Relaxed structures: SrRuO3

The amount of Cl in SrRuO3 was varied, by putting it in place of one O atom (4-fold site) in cells of 20 and 10 atoms. In each cell the atoms and the lattice relaxed.

SrRuO3 (Imma), spin-polarized, relaxed in PBEsol (CP2K) (doubtful):
{"group": "Imma", "cell": {"a": 5.505, "b": 7.816, "c": 5.604}, "sites": [["O", "4e", 0, 0.25, 0.5689], ["O", "8g", 0.25, 0.0361, 0.25], ["Ru", "4b", 0, 0, 0.5], ["Sr", "4e", 0, 0.25, 0.0046]]}

Cl substituting for O (4-fold site) in SrRuO3 (Imma), 8.33% Cl, spin-polarized, relaxed in PBE (VASP):
20
Lattice="5.7197 0 0.1718 -0.1747 0 -5.8 0 7.9559 0" pbc="T T T"
Sr -0.132 1.895 -5.785
Ru 2.834 3.936 -5.577
Sr 5.409 6.216 -5.584
O 2.798 5.964 -5.283
O 1.299 0.268 -4.307
O 1.299 3.624 -4.307
O 4.159 0.264 -4.221
O 4.159 3.444 -4.221
O 5.52 5.964 -3.159
Ru -0.086 0.003 -2.899
Ru 5.484 3.936 -2.865
Sr 2.909 6.216 -2.858
Sr 2.73 1.895 -2.829
O 5.617 1.958 -2.346
Cl 1.386 4.369 -1.407
O 1.386 7.724 -1.407
O 4.246 4.271 -1.321
O 4.246 7.693 -1.321
O 2.875 1.958 -0.297
Ru 2.859 0.003 0.085

Cl substituting for O (4-fold site) in SrRuO3 (Imma), 16.7% Cl, spin-polarized, relaxed in PBE (VASP):
10
Lattice="-5.8759 0.0346 -0.1607 2.8315 4.0058 -2.8331 2.8805 -4.075 -2.8823" pbc="T T T"
O 1.058 -0.034 -4.661
Cl 3.994 0.331 -4.01
O -0.374 -2.061 -3.228
Sr 2.921 -2.157 -2.937
Ru 0.06 -0.054 -2.822
Sr 2.638 2.249 -2.653
O 0.17 1.98 -2.635
O 1.672 -0.39 -1.687
O -1.23 0.001 -1.236
Ru -3.068 -0.019 -0.236

Cl substituting for O (4-fold site) in SrRuO3 (Imma), 16.7% Cl, spin-polarized, relaxed in SCAN (VASP) (doubtful):
10
Lattice="-5.8333 0.0297 -0.2101 2.789 3.9454 -2.7905 2.8311 -4.0047 -2.8326" pbc="T T T"
O 1.018 -0.044 -4.605
Cl 3.938 0.319 -3.955
O -0.38 -2.022 -3.206
Sr 2.866 -2.109 -2.881
Ru 0.009 -0.04 -2.811
O 0.148 1.953 -2.636
Sr 2.603 2.208 -2.618
O 1.634 -0.367 -1.649
O -1.243 -0.014 -1.245
Ru -3.037 -0.01 -0.235

Cl substituting for O (4-fold site) in SrRuO3 (Imma), 16.7% Cl, spin-polarized, relaxed in PBEsol (CP2K):
10
Lattice="-5.8182 0.0424 -0.1573 2.7989 3.9594 -2.8004 2.8589 -4.0441 -2.8605" pbc="T T T"
O 1.057 -0.041 -4.605
Cl 3.959 0.31 -3.975
O -0.358 -2.043 -3.189
Sr 2.891 -2.138 -2.906
Ru 0.053 -0.058 -2.803
O 0.156 1.959 -2.615
Sr 2.618 2.208 -2.633
O 1.651 -0.384 -1.666
O -1.227 0.001 -1.231
Ru -3.029 -0.016 -0.225
